Crystal record: FePtNi2 (I-4m2)

The starting structure is a calculated one from the Alexandria database (agm003189768).

r2SCAN: meta-GGA DFT (VASP), gave the structure
PBEsol: plane-wave DFT (VASP), relaxed for itself
SevenNet-0: machine-learned potential, relaxed for itself
OFR2: meta-GGA DFT (VASP), at the r2SCAN geometry

Computing times, on virtual CPUs of a shared AMD EPYC server
Method | k-points | One run
r2SCAN (VASP) | 13×13×13 | not given
r2SCAN (GPAW) | 13×13×13 | 24 min on 8 CPUs
PBEsol (VASP) | 13×13×13 | not given
OFR2 (VASP) | 13×13×13 | not given
RPA@PBEsol (VASP) | n/a | not given
SevenNet-0 | n/a | under 1 s on 1 CPU
PBEsol+DMFT (w2dynamics) | 10×10×10 | not given
One run is the wall time to compute the 4-atom cell from scratch, at fixed geometry with those k-points, plus any analysis of its bands, orbitals and charges, which differs between methods. The RPA's time for a cell covers about twenty starts of its program, on the primitive cell and several k-meshes, which count as one run. DMFT's k-points and times are for primitive cells, which can have fewer atoms, and one run covers its bands and all the iterations of its loop.

r2SCAN tends to overstate a metal's moments. OFR2 is an orbital-free form of r2SCAN, made for metals, which takes the density's Laplacian in place of the kinetic energy density. The density of states is a broadened average over interpolated bands, and can be 20% or more from the value at the Fermi level itself. Bulk FePtNi2 was computed with parallel spins. At its relaxed geometry under PBEsol, the lower of two antiparallel starts ends about 30 meV per magnetic atom higher, and no other order was tried.

{"space_group": "I-4m2 (No. 119)", "abc_angstrom": [3.67, 3.67, 7.277], "angles": [90, 90, 90], "sites": [["Fe", "2a", 0, 0, 0], ["Ni", "2b", 0, 0, 0.5], ["Ni", "2d", 0.5, 0, 0.25], ["Pt", "2c", 0, 0.5, 0.25]]}

At 0 K, SevenNet-0 finds no imaginary vibration in a supercell of 32 atoms. The RPA's numerical error is about 5 meV per atom in a crystal with a clear gap and 15 in one without (40 in a magnetic metal), or at times three times that, so it doesn't resolve smaller differences. Its formation energies count from magnetic elements whose own energies can be 0.1 to 0.2 eV per atom off. In RPA@PBEsol (VASP), at the r2SCAN geometry and so with some strain energy, this crystal's formation energy from the elements is −0.211 eV/atom.

Property | r2SCAN | PBEsol | SevenNet-0 | OFR2
Formation energy (eV/atom) | −0.212 | −0.144 | −0.112 | n/a
Spin moment per atom (μB) | 1.24 | 1.09 | n/a | 1.15
Volume per atom (Å³) | 12.25 | 11.91 | 12.49 | n/a
Bulk modulus (GPa) | n/a | n/a | 161 | n/a
Density of states within 0.4 eV of E_F (states/eV per atom) | 0.76 | 1.07 | n/a | 0.92

It has no band gap in r2SCAN, and the states at the Fermi level are mainly Ni d. Dynamical mean-field theory (PBEsol+DMFT in w2dynamics; U = 6.6 eV and J = 0.82 eV on Fe d; U = 8.5 eV and J = 0.93 eV on Ni d) describes the paramagnet at 600 K. Such results depend on U and J. The paramagnet is a bad metal, in which d electrons of Fe scatter too strongly to form quasiparticles, so it has no mass enhancement. It has unscreened d moments of up to 2.6 μB.